Relaxed structures: TaMo3Se8

In TaMo3Se8, one Mo atom in 6 (site 2 of 2) was replaced by Sc, Nb or Bi. All runs used one cell of 24 atoms, in which the atoms and the lattice relaxed.

TaMo3Se8 (Imm2), relaxed in r2SCAN+D3(BJ):
{"group": "Imm2", "cell": {"a": 3.342, "b": 25.789, "c": 5.795}, "sites": [["Mo", "2a", 0, 0, 0.3357], ["Mo", "4d", 0, 0.25, 0.6665], ["Se", "4d", 0, 0.0652, 0.6643], ["Se", "4d", 0, 0.1864, 0.3333], ["Se", "4d", 0, 0.3136, 0.3331], ["Se", "4d", 0, 0.4361, 0.6699], ["Ta", "2b", 0, 0.5, 0.33]]}

TaMo3Se8 (Imm2), relaxed in rVV10:
{"group": "Imm2", "cell": {"a": 3.394, "b": 26.052, "c": 5.887}, "sites": [["Mo", "2a", 0, 0, 0.3341], ["Mo", "4d", 0, 0.25, 0.6665], ["Se", "4d", 0, 0.0656, 0.6641], ["Se", "4d", 0, 0.1858, 0.3333], ["Se", "4d", 0, 0.3142, 0.3332], ["Se", "4d", 0, 0.4353, 0.6699], ["Ta", "2b", 0, 0.5, 0.3318]]}

Sc substituting for Mo (site 2 of 2) in TaMo3Se8 (Imm2), 1 in 6, relaxed in r2SCAN+D3(BJ):
24
Lattice="-6.7934 0.0002 0.0006 -3.3972 -0.0021 5.8889 1.6977 12.8008 2.9395" pbc="T T T"
Se -5.096 1.652 0.966
Se -1.697 1.667 0.967
Se -3.397 4.736 1.903
Se -3.397 8.073 1.9
Se -0.001 4.813 1.956
Se -0.001 7.992 1.957
Se -6.789 1.623 3.946
Se -3.401 1.623 3.945
Sc -3.398 6.403 3.922
Se -3.397 11.146 3.905
Se -0.001 11.128 3.904
Mo -6.793 6.402 3.968
Se -5.152 4.737 4.939
Se -1.641 4.738 4.939
Se -5.151 8.064 4.938
Se -1.643 8.062 4.939
Ta -5.107 12.797 4.878
Ta -1.688 12.798 4.879
Mo -8.442 6.402 6.848
Mo -5.148 6.402 6.845
Se -5.092 11.171 6.886
Se -1.704 11.168 6.885
Mo -6.797 12.797 7.854
Mo -3.396 12.797 7.87

Sc substituting for Mo (site 2 of 2) in TaMo3Se8 (Imm2), 1 in 6, relaxed in rVV10:
24
Lattice="-6.8945 0.0002 0 -3.4473 -0.0033 5.9753 1.7231 12.9184 2.9803" pbc="T T T"
Se -5.172 1.689 0.981
Se -1.722 1.69 0.981
Se -3.448 4.764 1.933
Se -3.448 8.16 1.93
Se -0.001 4.837 1.985
Se -0.001 8.084 1.987
Se -6.894 1.66 4.004
Se -3.448 1.661 4.004
Mo -6.894 6.46 4.024
Sc -3.448 6.461 3.98
Se -3.447 11.228 3.96
Se -0.001 11.224 3.957
Se -5.222 4.762 5.005
Se -1.672 4.762 5.004
Se -5.221 8.155 5.005
Se -1.673 8.153 5.004
Ta -5.173 12.915 4.958
Ta -1.722 12.916 4.96
Mo -8.576 6.458 6.945
Mo -5.215 6.459 6.945
Se -1.725 11.248 6.984
Se -5.17 11.25 6.984
Mo -6.898 12.914 7.966
Mo -3.445 12.914 7.968

Nb substituting for Mo (site 2 of 2) in TaMo3Se8 (Imm2), 1 in 6, relaxed in rVV10:
24
Lattice="-6.8311 0.0001 0.0001 -3.4156 -0.0022 5.9237 1.7075 12.955 2.9569" pbc="T T T"
Se -5.124 1.705 0.975
Se -1.708 1.7 0.975
Se -3.416 4.796 1.944
Se -3.416 8.16 1.945
Ta -6.828 -0.002 1.962
Ta -3.419 -0.001 1.964
Se 0 4.824 1.969
Se 0 8.132 1.971
Nb -3.416 6.477 3.944
Se -3.415 11.248 3.93
Se -0.001 11.253 3.93
Se -6.832 1.673 3.971
Se -3.415 1.675 3.971
Mo -6.831 6.477 3.953
Mo -8.54 -0.002 4.949
Mo -5.123 -0.003 4.945
Se -5.145 4.794 4.943
Se -1.687 4.794 4.943
Se -5.145 8.159 4.945
Se -1.687 8.159 4.945
Mo -8.532 6.476 6.901
Mo -5.13 6.476 6.902
Se -5.125 11.278 6.927
Se -1.707 11.277 6.927

Bi substituting for Mo (site 2 of 2) in TaMo3Se8 (Imm2), 1 in 6, relaxed in r2SCAN+D3(BJ):
24
Lattice="-6.9005 0 -0.0013 -3.4492 -0.0029 5.982 1.7255 12.7213 2.9853" pbc="T T T"
Se -5.178 1.636 0.979
Se -1.721 1.633 0.98
Se -3.45 4.664 1.821
Se 0 4.796 1.993
Se 0 7.927 1.994
Se -6.901 1.603 4.001
Se -3.447 1.612 4.003
Bi -3.449 6.363 3.988
Se -3.447 11.074 3.961
Se -0.001 11.083 3.956
Mo -6.9 6.362 4.05
Mo -8.627 -0.004 4.995
Mo -5.172 0.001 4.991
Ta -5.171 12.712 4.956
Ta -1.728 12.719 4.962
Se -8.473 4.659 5.07
Se -5.327 4.659 5.071
Se -5.328 8.061 5.074
Se -1.572 8.061 5.075
Mo -8.567 6.358 6.945
Mo -5.231 6.359 6.945
Se -5.172 11.11 6.993
Se -1.726 11.11 6.991
Se -6.899 8.061 7.799

Bi substituting for Mo (site 2 of 2) in TaMo3Se8 (Imm2), 1 in 6, relaxed in rVV10:
24
Lattice="-7.0099 0 -0.0007 -3.5044 -0.0027 6.0792 1.7526 12.8292 3.034" pbc="T T T"
Se -5.262 1.662 0.996
Se -1.747 1.662 0.999
Se -3.505 4.676 1.842
Ta -3.507 -0.002 2.018
Se -0.001 4.82 2.026
Se 0 8.008 2.026
Se -3.502 11.152 4.026
Se -0.003 11.163 4.019
Se -7.012 1.637 4.065
Se -3.502 1.65 4.068
Mo -7.01 6.416 4.12
Bi -3.504 6.418 4.051
Ta -5.254 12.816 5.045
Mo -8.765 -0.003 5.072
Mo -5.254 0.005 5.068
Se -8.601 4.672 5.156
Se -5.417 4.672 5.156
Se -5.419 8.156 5.16
Se -1.59 8.156 5.162
Mo -8.702 6.411 7.056
Mo -5.318 6.411 7.056
Se -5.253 11.185 7.109
Se -1.755 11.186 7.106
Se -7.01 8.156 7.916
